Relaxed structures: Cd4Hg2S3TeSe2

Biaxial strain was applied to Cd4Hg2S3TeSe2 in the (001) plane. Positive strain is tensile. Indices refer to the conventional cell of the ordered crystal (Cm). The atoms and the rest of the lattice relaxed, so that the only stress is the imposed one.

Cd4Hg2S3TeSe2 (Cm), relaxed in SG4 (VASP):
{"group": "Cm", "cell": {"a": 22.199, "b": 4.278, "c": 6.975, "beta": 90.12}, "sites": [["Cd", "2a", 0.0542, 0.5, 0.9931], ["Cd", "2a", 0.1049, 0, 0.5158], ["Cd", "2a", 0.2178, 0, 0.9668], ["Cd", "2a", 0.2883, 0.5, 0.4963], ["Hg", "2a", 0.3929, 0.5, 0.014], ["Hg", "2a", 0.442, 0, 0.5188], ["S", "2a", 0.1064, 0, 0.8782], ["S", "2a", 0.3948, 0.5, 0.3809], ["S", "2a", 0.4443, 0, 0.8847], ["Se", "2a", 0.0525, 0.5, 0.3742], ["Se", "2a", 0.2809, 0.5, 0.872], ["Te", "2a", 0.221, 0, 0.3671]]}

Cd4Hg2S3TeSe2 (Cm), relaxed in HISS (our DFT code):
{"group": "Cm", "cell": {"a": 22.262, "b": 4.282, "c": 6.991, "beta": 90.1}, "sites": [["Cd", "2a", 0.0541, 0.5, 0.9935], ["Cd", "2a", 0.1047, 0, 0.5153], ["Cd", "2a", 0.2183, 0, 0.9694], ["Cd", "2a", 0.2882, 0.5, 0.4969], ["Hg", "2a", 0.3928, 0.5, 0.0131], ["Hg", "2a", 0.442, 0, 0.5171], ["S", "2a", 0.1068, 0, 0.8779], ["S", "2a", 0.3946, 0.5, 0.3798], ["S", "2a", 0.4442, 0, 0.883], ["Se", "2a", 0.052, 0.5, 0.3748], ["Se", "2a", 0.2813, 0.5, 0.8723], ["Te", "2a", 0.221, 0, 0.3688]]}

Cd4Hg2S3TeSe2 (Cm), -1.2% biaxial strain in the (001) plane, relaxed in r2SCAN (our DFT code):
{"group": "Cm", "cell": {"a": 22.069, "b": 4.262, "c": 7.111, "beta": 90.11}, "sites": [["Cd", "2a", 0.0544, 0.5, 0.9957], ["Cd", "2a", 0.1048, 0, 0.5163], ["Cd", "2a", 0.218, 0, 0.9689], ["Cd", "2a", 0.2881, 0.5, 0.4981], ["Hg", "2a", 0.3924, 0.5, 0.0196], ["Hg", "2a", 0.4423, 0, 0.5243], ["S", "2a", 0.1063, 0, 0.8739], ["S", "2a", 0.395, 0.5, 0.3796], ["S", "2a", 0.4442, 0, 0.8834], ["Se", "2a", 0.0523, 0.5, 0.371], ["Se", "2a", 0.2811, 0.5, 0.868], ["Te", "2a", 0.2211, 0, 0.3632]]}

Cd4Hg2S3TeSe2 (Cm), -1.2% biaxial strain in the (001) plane, relaxed in PBEsol (our DFT code):
{"group": "Cm", "cell": {"a": 21.884, "b": 4.218, "c": 7.049, "beta": 90.13}, "sites": [["Cd", "2a", 0.0544, 0.5, 0.9956], ["Cd", "2a", 0.1049, 0, 0.5172], ["Cd", "2a", 0.2178, 0, 0.9688], ["Cd", "2a", 0.2882, 0.5, 0.4986], ["Hg", "2a", 0.3928, 0.5, 0.019], ["Hg", "2a", 0.4421, 0, 0.5236], ["S", "2a", 0.1063, 0, 0.8743], ["S", "2a", 0.395, 0.5, 0.3794], ["S", "2a", 0.4442, 0, 0.8831], ["Se", "2a", 0.0523, 0.5, 0.371], ["Se", "2a", 0.2812, 0.5, 0.8685], ["Te", "2a", 0.2209, 0, 0.363]]}

Cd4Hg2S3TeSe2 (Cm), -1.2% biaxial strain in the (001) plane, relaxed in HISS (our DFT code):
{"group": "Cm", "cell": {"a": 21.996, "b": 4.231, "c": 7.061, "beta": 90.11}, "sites": [["Cd", "2a", 0.0541, 0.5, 0.9957], ["Cd", "2a", 0.1048, 0, 0.517], ["Cd", "2a", 0.2182, 0, 0.9705], ["Cd", "2a", 0.2882, 0.5, 0.4985], ["Hg", "2a", 0.3927, 0.5, 0.0173], ["Hg", "2a", 0.4421, 0, 0.5215], ["S", "2a", 0.1067, 0, 0.8751], ["S", "2a", 0.3948, 0.5, 0.3782], ["S", "2a", 0.4441, 0, 0.8817], ["Se", "2a", 0.0519, 0.5, 0.3723], ["Se", "2a", 0.2815, 0.5, 0.8692], ["Te", "2a", 0.2209, 0, 0.365]]}

Cd4Hg2S3TeSe2 (Cm), -2.4% biaxial strain in the (001) plane, relaxed in r2SCAN (our DFT code):
{"group": "Cm", "cell": {"a": 21.801, "b": 4.21, "c": 7.187, "beta": 90.13}, "sites": [["Cd", "2a", 0.0545, 0.5, 0.9978], ["Cd", "2a", 0.1049, 0, 0.5172], ["Cd", "2a", 0.2179, 0, 0.9695], ["Cd", "2a", 0.2882, 0.5, 0.4995], ["Hg", "2a", 0.392, 0.5, 0.0252], ["Hg", "2a", 0.4426, 0, 0.5303], ["S", "2a", 0.1061, 0, 0.8702], ["S", "2a", 0.3956, 0.5, 0.3785], ["S", "2a", 0.4438, 0, 0.8826], ["Se", "2a", 0.0521, 0.5, 0.3681], ["Se", "2a", 0.2814, 0.5, 0.8643], ["Te", "2a", 0.221, 0, 0.3587]]}

Cd4Hg2S3TeSe2 (Cm), -2.4% biaxial strain in the (001) plane, relaxed in PBEsol (our DFT code):
{"group": "Cm", "cell": {"a": 21.618, "b": 4.167, "c": 7.126, "beta": 90.16}, "sites": [["Cd", "2a", 0.0545, 0.5, 0.9979], ["Cd", "2a", 0.1049, 0, 0.5182], ["Cd", "2a", 0.2178, 0, 0.9694], ["Cd", "2a", 0.2882, 0.5, 0.5001], ["Hg", "2a", 0.3927, 0.5, 0.0245], ["Hg", "2a", 0.4422, 0, 0.5294], ["S", "2a", 0.1061, 0, 0.8705], ["S", "2a", 0.3954, 0.5, 0.3782], ["S", "2a", 0.4439, 0, 0.8823], ["Se", "2a", 0.052, 0.5, 0.3682], ["Se", "2a", 0.2816, 0.5, 0.8649], ["Te", "2a", 0.2208, 0, 0.3585]]}

Cd4Hg2S3TeSe2 (Cm), -2.4% biaxial strain in the (001) plane, relaxed in HISS (our DFT code):
{"group": "Cm", "cell": {"a": 21.729, "b": 4.179, "c": 7.133, "beta": 90.14}, "sites": [["Cd", "2a", 0.0542, 0.5, 0.998], ["Cd", "2a", 0.1048, 0, 0.5182], ["Cd", "2a", 0.2181, 0, 0.9714], ["Cd", "2a", 0.2882, 0.5, 0.5005], ["Hg", "2a", 0.3925, 0.5, 0.022], ["Hg", "2a", 0.4423, 0, 0.5262], ["S", "2a", 0.1065, 0, 0.8718], ["S", "2a", 0.3951, 0.5, 0.3767], ["S", "2a", 0.4439, 0, 0.8803], ["Se", "2a", 0.0517, 0.5, 0.3696], ["Se", "2a", 0.2818, 0.5, 0.8662], ["Te", "2a", 0.2208, 0, 0.361]]}

Cd4Hg2S3TeSe2 (Cm), -3.6% biaxial strain in the (001) plane, relaxed in r2SCAN (our DFT code):
{"group": "Cm", "cell": {"a": 21.533, "b": 4.158, "c": 7.263, "beta": 90.16}, "sites": [["Cd", "2a", 0.0545, 0.5, 0], ["Cd", "2a", 0.105, 0, 0.5179], ["Cd", "2a", 0.2179, 0, 0.9698], ["Cd", "2a", 0.2881, 0.5, 0.501], ["Hg", "2a", 0.3917, 0.5, 0.0311], ["Hg", "2a", 0.4429, 0, 0.5362], ["S", "2a", 0.1058, 0, 0.8663], ["S", "2a", 0.396, 0.5, 0.3776], ["S", "2a", 0.4435, 0, 0.882], ["Se", "2a", 0.0517, 0.5, 0.3652], ["Se", "2a", 0.2819, 0.5, 0.8609], ["Te", "2a", 0.221, 0, 0.354]]}

Cd4Hg2S3TeSe2 (Cm), -3.6% biaxial strain in the (001) plane, relaxed in PBEsol (our DFT code):
{"group": "Cm", "cell": {"a": 21.352, "b": 4.115, "c": 7.202, "beta": 90.19}, "sites": [["Cd", "2a", 0.0547, 0.5, 0.0002], ["Cd", "2a", 0.105, 0, 0.5189], ["Cd", "2a", 0.2178, 0, 0.9696], ["Cd", "2a", 0.288, 0.5, 0.5016], ["Hg", "2a", 0.3925, 0.5, 0.0302], ["Hg", "2a", 0.4424, 0, 0.5351], ["S", "2a", 0.1058, 0, 0.8667], ["S", "2a", 0.3958, 0.5, 0.3774], ["S", "2a", 0.4436, 0, 0.8816], ["Se", "2a", 0.0516, 0.5, 0.3654], ["Se", "2a", 0.2822, 0.5, 0.8615], ["Te", "2a", 0.2206, 0, 0.3537]]}

Cd4Hg2S3TeSe2 (Cm), -3.6% biaxial strain in the (001) plane, relaxed in SG4 (VASP):
{"group": "Cm", "cell": {"a": 21.4, "b": 4.124, "c": 7.21, "beta": 90.2}, "sites": [["Cd", "2a", 0.0546, 0.5, 0.0005], ["Cd", "2a", 0.1051, 0, 0.5189], ["Cd", "2a", 0.2176, 0, 0.9687], ["Cd", "2a", 0.2882, 0.5, 0.5009], ["Hg", "2a", 0.3924, 0.5, 0.0303], ["Hg", "2a", 0.4424, 0, 0.5359], ["S", "2a", 0.1057, 0, 0.8668], ["S", "2a", 0.3961, 0.5, 0.3775], ["S", "2a", 0.4435, 0, 0.8821], ["Se", "2a", 0.0515, 0.5, 0.3657], ["Se", "2a", 0.2823, 0.5, 0.8613], ["Te", "2a", 0.2206, 0, 0.3532]]}

Cd4Hg2S3TeSe2 (Cm), -3.6% biaxial strain in the (001) plane, relaxed in HISS (our DFT code):
{"group": "Cm", "cell": {"a": 21.462, "b": 4.128, "c": 7.205, "beta": 90.17}, "sites": [["Cd", "2a", 0.0543, 0.5, 0.0003], ["Cd", "2a", 0.1049, 0, 0.5193], ["Cd", "2a", 0.2181, 0, 0.9722], ["Cd", "2a", 0.2882, 0.5, 0.5021], ["Hg", "2a", 0.3923, 0.5, 0.0269], ["Hg", "2a", 0.4424, 0, 0.5312], ["S", "2a", 0.1062, 0, 0.8685], ["S", "2a", 0.3955, 0.5, 0.3755], ["S", "2a", 0.4437, 0, 0.8793], ["Se", "2a", 0.0515, 0.5, 0.367], ["Se", "2a", 0.2822, 0.5, 0.863], ["Te", "2a", 0.2207, 0, 0.3568]]}

Cd4Hg2S3TeSe2 (Cm), -3.6% biaxial strain in the (001) plane, other dimensions held, relaxed in r2SCAN (our DFT code):
{"group": "Cm", "cell": {"a": 21.533, "b": 4.158, "c": 7.036, "beta": 90.09}, "sites": [["Cd", "2a", 0.0549, 0.5, 0.9988], ["Cd", "2a", 0.1049, 0, 0.5155], ["Cd", "2a", 0.2176, 0, 0.9643], ["Cd", "2a", 0.2885, 0.5, 0.4963], ["Hg", "2a", 0.3919, 0.5, 0.0262], ["Hg", "2a", 0.4419, 0, 0.5346], ["S", "2a", 0.1056, 0, 0.8702], ["S", "2a", 0.3965, 0.5, 0.3804], ["S", "2a", 0.4438, 0, 0.8869], ["Se", "2a", 0.0515, 0.5, 0.369], ["Se", "2a", 0.2818, 0.5, 0.8635], ["Te", "2a", 0.221, 0, 0.3562]]}

Cd4Hg2S3TeSe2 (Cm), -3.6% biaxial strain in the (001) plane, other dimensions held, relaxed in PBEsol (our DFT code):
{"group": "Cm", "cell": {"a": 21.352, "b": 4.115, "c": 6.974, "beta": 90.11}, "sites": [["Cd", "2a", 0.0549, 0.5, 0.9987], ["Cd", "2a", 0.1051, 0, 0.5164], ["Cd", "2a", 0.2173, 0, 0.964], ["Cd", "2a", 0.2885, 0.5, 0.4969], ["Hg", "2a", 0.3924, 0.5, 0.0256], ["Hg", "2a", 0.4417, 0, 0.5337], ["S", "2a", 0.1055, 0, 0.8706], ["S", "2a", 0.3964, 0.5, 0.3802], ["S", "2a", 0.4439, 0, 0.8867], ["Se", "2a", 0.0515, 0.5, 0.3692], ["Se", "2a", 0.2819, 0.5, 0.8642], ["Te", "2a", 0.2208, 0, 0.3558]]}

Cd4Hg2S3TeSe2 (Cm), -3.6% biaxial strain in the (001) plane, other dimensions held, relaxed in HISS (our DFT code):
{"group": "Cm", "cell": {"a": 21.462, "b": 4.128, "c": 6.991, "beta": 90.1}, "sites": [["Cd", "2a", 0.0547, 0.5, 0.9985], ["Cd", "2a", 0.1047, 0, 0.517], ["Cd", "2a", 0.218, 0, 0.9673], ["Cd", "2a", 0.2883, 0.5, 0.4983], ["Hg", "2a", 0.3927, 0.5, 0.023], ["Hg", "2a", 0.4416, 0, 0.5294], ["S", "2a", 0.1062, 0, 0.872], ["S", "2a", 0.3957, 0.5, 0.3782], ["S", "2a", 0.444, 0, 0.8834], ["Se", "2a", 0.0512, 0.5, 0.3699], ["Se", "2a", 0.2822, 0.5, 0.8659], ["Te", "2a", 0.2206, 0, 0.3591]]}
